Relaxed structures: CaZn

One point defect at a time was put into CaZn: Ca vacancy; C interstitial; He interstitial. The perfect cell has 24 atoms. Its lattice was held, and the atoms relaxed.

A neutral Ca vacancy in CaZn (Cmcm), 24-atom cell, relaxed in r2SCAN:
{"group": "Imm2", "cell": {"a": 8.9, "b": 12.613, "c": 11.178}, "sites": [["Ca", "2b", 0, 0.5, 0.5158], ["Ca", "4c", 0.2421, 0, 0.7344], ["Ca", "4d", 0, 0.1708, 0.5258], ["Ca", "4d", 0, 0.3412, 0.0208], ["Ca", "8e", 0.2403, 0.1619, 0.2246], ["Zn", "2a", 0, 0, 0.335], ["Zn", "2b", 0, 0.5, 0.807], ["Zn", "4c", 0.2475, 0.5, 0.9352], ["Zn", "4d", 0, 0.1725, 0.8205], ["Zn", "4d", 0, 0.3359, 0.3118], ["Zn", "8e", 0.2496, 0.1744, 0.9315]]}

A neutral Ca vacancy in CaZn (Cmcm), 24-atom cell, relaxed in PBEsol:
{"group": "Imm2", "cell": {"a": 8.803, "b": 12.405, "c": 11.102}, "sites": [["Ca", "2b", 0, 0.5, 0.5175], ["Ca", "4c", 0.2428, 0, 0.7326], ["Ca", "4d", 0, 0.1708, 0.5255], ["Ca", "4d", 0, 0.3401, 0.0214], ["Ca", "8e", 0.2403, 0.1622, 0.2245], ["Zn", "2a", 0, 0, 0.3319], ["Zn", "2b", 0, 0.5, 0.8073], ["Zn", "4c", 0.2475, 0.5, 0.937], ["Zn", "4d", 0, 0.1719, 0.818], ["Zn", "4d", 0, 0.3368, 0.3105], ["Zn", "8e", 0.2491, 0.1728, 0.9336]]}

A neutral C interstitial in CaZn (Cmcm), 24-atom cell, relaxed in r2SCAN:
{"group": "Imm2", "cell": {"a": 8.9, "b": 12.613, "c": 11.178}, "sites": [["C", "2a", 0, 0, 0.295], ["Ca", "2a", 0, 0, 0.9763], ["Ca", "2b", 0, 0.5, 0.4789], ["Ca", "4c", 0.2255, 0.5, 0.777], ["Ca", "4d", 0, 0.1427, 0.4664], ["Ca", "4d", 0, 0.3213, 0.9958], ["Ca", "8e", 0.2478, 0.3313, 0.2723], ["Zn", "2a", 0, 0, 0.6926], ["Zn", "2b", 0, 0.5, 0.1911], ["Zn", "4c", 0.243, 0.5, 0.0772], ["Zn", "4d", 0, 0.1364, 0.194], ["Zn", "4d", 0, 0.3229, 0.6808], ["Zn", "8e", 0.2457, 0.3327, 0.5645]]}

A neutral C interstitial in CaZn (Cmcm), 24-atom cell, relaxed in PBEsol:
{"group": "Imm2", "cell": {"a": 8.803, "b": 12.405, "c": 11.102}, "sites": [["C", "2a", 0, 0, 0.2988], ["Ca", "2a", 0, 0, 0.9743], ["Ca", "2b", 0, 0.5, 0.4802], ["Ca", "4c", 0.2248, 0.5, 0.7781], ["Ca", "4d", 0, 0.1441, 0.4664], ["Ca", "4d", 0, 0.3219, 0.9939], ["Ca", "8e", 0.2464, 0.3314, 0.2725], ["Zn", "2a", 0, 0, 0.6929], ["Zn", "2b", 0, 0.5, 0.1923], ["Zn", "4c", 0.2433, 0.5, 0.0744], ["Zn", "4d", 0, 0.1365, 0.194], ["Zn", "4d", 0, 0.3217, 0.6824], ["Zn", "8e", 0.247, 0.3329, 0.5643]]}

A neutral He interstitial in CaZn (Cmcm), 24-atom cell, relaxed in r2SCAN:
{"group": "Imm2", "cell": {"a": 8.9, "b": 12.613, "c": 11.178}, "sites": [["Ca", "2a", 0, 0, 0.9801], ["Ca", "2b", 0, 0.5, 0.4778], ["Ca", "4c", 0.2429, 0.5, 0.7658], ["Ca", "4d", 0, 0.1723, 0.4826], ["Ca", "4d", 0, 0.3367, 0.9775], ["Ca", "8e", 0.2485, 0.167, 0.7706], ["He", "2a", 0, 0, 0.3769], ["Zn", "2a", 0, 0, 0.6844], ["Zn", "2b", 0, 0.5, 0.1863], ["Zn", "4c", 0.2478, 0.5, 0.067], ["Zn", "4d", 0, 0.1716, 0.181], ["Zn", "4d", 0, 0.3343, 0.6845], ["Zn", "8e", 0.2487, 0.167, 0.0648]]}

A neutral He interstitial in CaZn (Cmcm), 24-atom cell, relaxed in PBEsol:
{"group": "Imm2", "cell": {"a": 8.803, "b": 12.405, "c": 11.102}, "sites": [["Ca", "2a", 0, 0, 0.9797], ["Ca", "2b", 0, 0.5, 0.4774], ["Ca", "4c", 0.2433, 0.5, 0.7662], ["Ca", "4d", 0, 0.1723, 0.4814], ["Ca", "4d", 0, 0.3363, 0.9768], ["Ca", "8e", 0.2485, 0.1669, 0.7711], ["He", "2a", 0, 0, 0.3795], ["Zn", "2a", 0, 0, 0.6853], ["Zn", "2b", 0, 0.5, 0.1876], ["Zn", "4c", 0.2476, 0.5, 0.0653], ["Zn", "4d", 0, 0.1714, 0.1829], ["Zn", "4d", 0, 0.3339, 0.6857], ["Zn", "8e", 0.2488, 0.1671, 0.0633]]}
